Relaxed structures: Zn4SeTe3

One point defect at a time was put into Zn4SeTe3: Te-on-Se antisite; Te vacancy (site 2 of 2). The perfect cell has 32 atoms. Its lattice was held, and the atoms relaxed.

A neutral Te-on-Se antisite in Zn4SeTe3 (Amm2), 32-atom cell, relaxed in r2SCAN (VASP):
{"group": "Cmm2", "cell": {"a": 8.497, "b": 16.988, "c": 11.996}, "sites": [["Se", "2a", 0, 0, 0.3742], ["Se", "4e", 0, 0.2516, 0.8747], ["Te", "2a", 0, 0, 0.8753], ["Te", "2b", 0, 0.5, 0.3751], ["Te", "2b", 0, 0.5, 0.876], ["Te", "4e", 0, 0.248, 0.3754], ["Te", "8f", 0.2474, 0.1264, 0.6274], ["Te", "8f", 0.2476, 0.1256, 0.1225], ["Zn", "4c", 0.25, 0.25, 0.2492], ["Zn", "4c", 0.25, 0.25, 0.7617], ["Zn", "4d", 0.2392, 0, 0.2527], ["Zn", "4d", 0.2494, 0.5, 0.7498], ["Zn", "4e", 0, 0.1187, 0.4953], ["Zn", "4e", 0, 0.1317, 0.992], ["Zn", "4e", 0, 0.3701, 0.9963], ["Zn", "4e", 0, 0.3736, 0.5028]]}

A neutral Te-on-Se antisite in Zn4SeTe3 (Amm2), 32-atom cell, relaxed in PBEsol (GPAW):
{"group": "Cmm2", "cell": {"a": 8.427, "b": 16.84, "c": 11.886}, "sites": [["Se", "2a", 0, 0, 0.3739], ["Se", "4e", 0, 0.2516, 0.8743], ["Te", "2a", 0, 0, 0.876], ["Te", "2b", 0, 0.5, 0.3751], ["Te", "2b", 0, 0.5, 0.876], ["Te", "4e", 0, 0.2481, 0.3756], ["Te", "8f", 0.2472, 0.1263, 0.6272], ["Te", "8f", 0.2479, 0.1256, 0.1226], ["Zn", "4c", 0.25, 0.25, 0.2496], ["Zn", "4c", 0.25, 0.25, 0.761], ["Zn", "4d", 0.2395, 0, 0.2526], ["Zn", "4d", 0.2498, 0.5, 0.7501], ["Zn", "4e", 0, 0.1189, 0.4951], ["Zn", "4e", 0, 0.1318, 0.9926], ["Zn", "4e", 0, 0.3703, 0.996], ["Zn", "4e", 0, 0.3737, 0.5028]]}

A neutral Te vacancy (site 2 of 2) in Zn4SeTe3 (Amm2), 32-atom cell, relaxed in r2SCAN (VASP):
31
Lattice="-8.497 0 0 4.2485 -8.4938 0 0 0 11.9963" pbc="T T T"
Zn -2.112 -5.871 0.137
Zn -6.361 -2.612 0.137
Te 0.053 -6.399 1.436
Te -4.195 -2.084 1.436
Te -4.25 -6.384 1.482
Te -0.001 -2.099 1.482
Zn 0.017 -4.253 3.001
Zn -4.231 -4.23 3.001
Zn -0.04 -8.488 3.122
Zn -4.194 -8.488 3.154
Se -2.109 -8.488 4.526
Se 2.119 -8.488 4.474
Te 2.136 -4.299 4.528
Te -2.113 -4.184 4.528
Zn 2.101 -6.526 6.034
Zn -2.107 -6.396 5.972
Zn -6.356 -2.087 5.972
Zn -2.148 -1.957 6.034
Te -4.225 -6.427 7.53
Te 0.024 -2.056 7.53
Te -0.05 -6.49 7.603
Te -4.298 -1.993 7.603
Zn -0.021 -4.252 8.981
Zn -4.27 -4.231 8.981
Zn -1.277 -8.488 9.098
Zn -3.732 -8.488 9.282
Te 2.284 -8.488 10.288
Se 2.117 -4.295 10.421
Se -2.131 -4.188 10.421
Zn 2.178 -6.401 11.794
Zn -2.071 -2.082 11.794

A neutral Te vacancy (site 2 of 2) in Zn4SeTe3 (Amm2), 32-atom cell, relaxed in PBEsol (GPAW):
31
Lattice="-8.427 0 0 4.2135 -8.4201 0 0 0 11.886" pbc="T T T"
Zn -2.095 -5.871 0.09
Zn -6.308 -2.539 0.09
Te 0.051 -6.344 1.422
Te -4.162 -2.066 1.422
Te -4.218 -6.332 1.457
Te -0.005 -2.077 1.457
Zn -4.202 -4.196 2.969
Zn 0.012 -4.214 2.969
Zn -4.164 -8.415 3.11
Zn -0.035 -8.415 3.089
Se 2.104 -8.415 4.432
Se -2.093 -8.415 4.481
Te 2.115 -4.267 4.495
Te -2.099 -4.142 4.495
Zn -2.083 -6.346 5.918
Zn -6.296 -2.064 5.918
Zn 2.09 -6.475 5.992
Zn -2.123 -1.934 5.992
Te -0.046 -6.451 7.548
Te -4.178 -6.388 7.477
Te -4.259 -1.959 7.548
Te 0.035 -2.021 7.477
Zn -4.227 -4.194 8.899
Zn -0.014 -4.215 8.899
Zn -1.251 -8.415 9.065
Zn -3.712 -8.415 9.229
Te 2.226 -8.415 10.164
Se 2.102 -4.262 10.313
Se -2.111 -4.147 10.313
Zn 2.152 -6.35 11.69
Zn -2.061 -2.06 11.69
